IrCo2RuSi4 (Pmmm)

This crystal was built from IrCo2NiSi4 (Pmmm; itself made from CoSi by substitution) by replacing Ni by Ru.

We optimised the atoms and lattice with plane-wave r2SCAN in VASP, keeping the symmetry. We then ran MVS (VASP) on the result. For comparison we relaxed it with PBEsol (VASP) and the machine-learned potential PET-OMat-S.

Computing times, on virtual CPUs of a shared Intel Xeon server
Method | k-points | One run
r2SCAN (VASP) | 12×9×5 | 4.7 min on 2 CPUs
PBEsol (VASP) | 12×9×5 | 3 min on 1 CPU
MVS (VASP) | 12×9×5 | 5.3 min on 2 CPUs
PET-OMat-S | n/a | under 1 s on 1 CPU
One run is the wall time to compute the 8-atom cell from scratch, at fixed geometry with those k-points, plus any analysis of its bands, orbitals and charges, which differs between methods.

A machine-learned potential finds that this structure, once disturbed, distorts and gains at least 44 meV per atom. The properties listed below are for a state with no moment on Co. MVS is the meta-GGA “made very simple”, a forerunner of SCAN. The density of states is a broadened average over interpolated bands, and can be 20% or more from the value at the Fermi level itself.

{"space_group": "Pmmm (No. 47)", "abc_angstrom": [3.252, 3.8, 7.612], "angles": [90, 90, 90], "sites": [["Si", "1d", 0.5, 0, 0.5], ["Si", "2t", 0.5, 0.5, 0.2466], ["Si", "1b", 0.5, 0, 0], ["Co", "2q", 0, 0, 0.2533], ["Ru", "1e", 0, 0.5, 0], ["Ir", "1g", 0, 0.5, 0.5]]}

Property | Method and value
Formation energy (eV/atom) | r2SCAN gives −0.308, PBEsol gives −0.466, PET-OMat-S gives −0.367
Volume per atom (Å³) | r2SCAN gives 11.76, PBEsol gives 11.76, PET-OMat-S gives 12.07
Bulk modulus (GPa) | PET-OMat-S gives 219
Density of states at E_F (states/eV per atom) | r2SCAN gives 0.38, PBEsol gives 0.63, MVS gives 0.47

It has no band gap in r2SCAN.

At 0 K, PET-OMat-S finds it unstable, with imaginary vibration at the zone centre (down to 68i cm⁻¹).